Crystal record: LaNi3Ga2 (P-62m)

The starting structure is Materials Project mp-1223449.

VASP relaxed the atoms and the lattice in PBE, with PBE PAW potentials (Ni_pv, Ga_d, La), a 520 eV cutoff, Gaussian smearing of 0.1 eV and 4×4×7 k-points along the computed cell's own vectors. The spins are collinear and spin–orbit coupling is left out, so no moment has an orbital part. An atom's moment is the part within a sphere round it, so the atoms' moments needn't add up to the cell's.

Computing times, on virtual CPUs of a shared Intel Xeon server
Method | k-points | Work | Runs | Total CPU time
PBE (VASP) | 4×4×7 | 1 cell of 18 atoms, relaxed | 4 | 7.6 h
A total includes any relaxation, mostly from another method's geometry, and further runs for band edges, spin states, other properties or references, whose cells and meshes can differ.

The PBE formation energy is against the pure elements, each relaxed by the same method, and has no fitted corrections. In a test on known compounds, such values lay typically 0.05 eV per atom from measured enthalpies, and over 0.18 in one case of ten. It doesn't show whether the crystal is stable against other compounds.

The crystal is hexagonal (P-62m). Its 18-atom cell in POSCAR format:
LaNi3Ga2
1.0
8.9689 0 0
-4.4845 7.7673 0
0 0 4.1512
Ni Ga La
9 6 3
Direct
0.833 0.2061 0
0.7939 0.627 0
0.373 0.167 0
0.2061 0.833 0
0.627 0.7939 0
0.167 0.373 0
0.2879 0.2879 0.5
0.7121 0 0.5
0 0.7121 0.5
0.4705 0.4705 0
0.5295 0 0
0 0.5295 0
0.7253 0.7253 0.5
0.2747 0 0.5
0 0.2747 0.5
0.6667 0.3333 0.5
0.3333 0.6667 0.5
0 0 0

Spin moments in μB, in the same order of atoms:
PBE: 0.00 0.00 0.00 0.00 0.00 0.00 0.00 0.00 0.00 0.00 0.00 0.00 0.00 0.00 0.00 0.00 0.00 0.00

Net spin moment of the 18-atom cell: PBE gives 0.00 μB
Formation energy: PBE gives −0.515 eV/atom
Volume: PBE gives 16.07 Å³ per atom

In PBE the state given has no atom with a moment of 0.1 μB or more, and no gap or one of under 0.1 eV. Its spins started with sizes of 1.5 μB on Ni. The crystal was first relaxed from a start with parallel spins, and two other patterns of signs were then tried at that geometry. Both ended with much the same moments as the first. An order that wasn't tried may lie lower. The relaxation kept the symmetry of the atoms and their starting spins. Any distortions of under 0.02 Å were then averaged out.